Tetragonal Zr8Ru3Zn from first principles

The starting structure is a calculated one, made by putting other elements into a structure from the Materials Project or the Crystallography Open Database and relaxing it with the learned potential PET-OMat.

The DFT code relaxed the cell in PBEsol, with the DFT code's soft PAW datasets, plane waves to 420 eV, Gaussian smearing of 0.1 eV. A copy was also relaxed with the hybrid HSE06 and the machine-learned potential MACE-MPA-0.

Computing times, on virtual CPUs of a shared AMD EPYC server
Method | k-points | One run
PBEsol | 9×9×2 | 38 s on 1 CPU
r2SCAN | 9×9×2 | 42 s on 1 CPU
HSE06 | 9×9×2 | 58 s on 8 CPUs
MACE-MPA-0 | n/a | under 1 s on 1 CPU
One run is the wall time to compute the 12-atom cell from scratch, at fixed geometry with those k-points, plus any analysis of its bands, orbitals and charges, which differs between methods.

HSE06 tends to make a metal's bands too wide and its moments too large, so a GGA is often nearer to measurement. The density of states is a broadened average over interpolated bands, and can be 20% or more from the value at the Fermi level itself.

Property | Method and value
Formation energy (eV/atom) | PBEsol gives −0.355, HSE06 gives −0.455, MACE-MPA-0 gives −0.360
Volume per atom (Å³) | PBEsol gives 18.78, HSE06 gives 19.37, MACE-MPA-0 gives 19.54
Bulk modulus (GPa) | PBEsol gives 137, HSE06 gives 134, MACE-MPA-0 gives 142
Density of states within 0.4 eV of E_F (states/eV per atom) | PBEsol gives 0.86, HSE06 gives 0.62
Shear modulus (GPa) | PBEsol gives 59, HSE06 gives 68, MACE-MPA-0 gives 49
Debye temperature from elasticity (K) | PBEsol gives 339, HSE06 gives 363, MACE-MPA-0 gives 310

It has no band gap in PBEsol. It has none in HSE06 either.

At 0 K, PBEsol finds no imaginary vibration at the zone centre.

The crystal is tetragonal, P4/mmm (No. 123), with a = 3.256 Å, c = 21.249 Å. Its sites are Zn 1b (0, 0, 1/2); Zr 2g (0, 0, 0.1703), 2g (0, 0, 0.3205), 2h (1/2, 1/2, 0.0749), 2h (1/2, 1/2, 0.4180); Ru 1a (0, 0, 0), 2h (1/2, 1/2, 0.2454).